Relaxed structures: Ti3Co

Films of Ti3Co with (100) faces were cut to different thicknesses. Each has the bulk's composition, and bare surfaces. The in-plane lattice was held at the bulk's, and all atoms relaxed.

The (100) surface of Ti3Co (Imm2), 4.3 Å film, spin-polarized, relaxed in PBEsol:
12
Lattice="8.7544 0 0 0 4.7518 0 0 0 15.8542" pbc="T T F"
Co 0 1.935 6.378
Ti 2.424 0.311 6.623
Ti 6.33 0.311 6.623
Ti 4.377 2.308 6.694
Ti 0 0.222 7.927
Ti 1.634 2.605 7.927
Ti 7.12 2.605 7.927
Co 4.377 4.373 7.927
Ti 2.424 0.311 9.231
Ti 6.33 0.311 9.231
Ti 4.377 2.308 9.16
Co 0 1.935 9.476

The (100) surface of Ti3Co (Imm2), 5.7 Å film, relaxed in PBEsol:
16
Lattice="8.7544 0 0 0 4.7518 0 0 0 17.2813" pbc="T T F"
Ti 2.441 0.142 6.469
Ti 6.313 0.142 6.469
Co 0 2.45 6.547
Ti 4.377 2.042 6.906
Co 4.377 4.182 7.596
Ti 0 0.281 7.686
Ti 1.74 2.684 8.021
Ti 7.014 2.684 8.021
Ti 2.637 0.309 9.26
Ti 6.117 0.309 9.26
Ti 4.377 2.657 9.595
Co 0 1.806 9.686
Ti 0 4.418 10.375
Co 4.377 0.074 10.734
Ti 1.936 2.518 10.812
Ti 6.818 2.518 10.812

The (100) surface of Ti3Co (Imm2), 7.1 Å film, relaxed in PBEsol:
20
Lattice="8.7544 0 0 0 4.7518 0 0 0 18.7084" pbc="T T F"
Ti 2.367 0.289 6.533
Ti 6.387 0.289 6.533
Co 0 1.9 6.559
Ti 4.377 2.209 6.643
Co 4.377 4.274 7.576
Ti 1.795 2.681 7.928
Ti 6.959 2.681 7.928
Ti 0 0.093 7.953
Ti 2.704 0.363 9.354
Ti 6.051 0.363 9.354
Co 0 1.974 9.354
Ti 4.377 2.609 9.354
Ti 0 0.093 10.755
Ti 1.795 2.681 10.781
Ti 6.959 2.681 10.781
Co 4.377 4.274 11.132
Co 0 1.9 12.15
Ti 4.377 2.209 12.066
Ti 2.367 0.289 12.176
Ti 6.387 0.289 12.176

The (100) surface of Ti3Co (Imm2), 8.6 Å film, relaxed in PBEsol:
24
Lattice="8.7544 0 0 0 4.7518 0 0 0 20.1355" pbc="T T F"
Ti 2.478 0.186 6.491
Ti 6.277 0.186 6.491
Co 0 2.336 6.636
Ti 4.377 2.125 6.835
Co 4.377 4.228 7.701
Ti 0 0.15 7.769
Ti 1.834 2.675 7.953
Ti 6.921 2.675 7.953
Ti 2.584 0.321 9.251
Ti 6.17 0.321 9.251
Co 0 1.934 9.354
Ti 4.377 2.398 9.563
Ti 0 0.022 10.573
Co 4.377 4.31 10.782
Ti 1.793 2.697 10.884
Ti 6.962 2.697 10.884
Ti 2.543 0.299 12.182
Ti 6.211 0.299 12.182
Co 0 1.852 12.435
Ti 4.377 2.526 12.366
Ti 0 4.5 13.301
Co 4.377 4.712 13.499
Ti 1.899 2.562 13.645
Ti 6.855 2.562 13.645
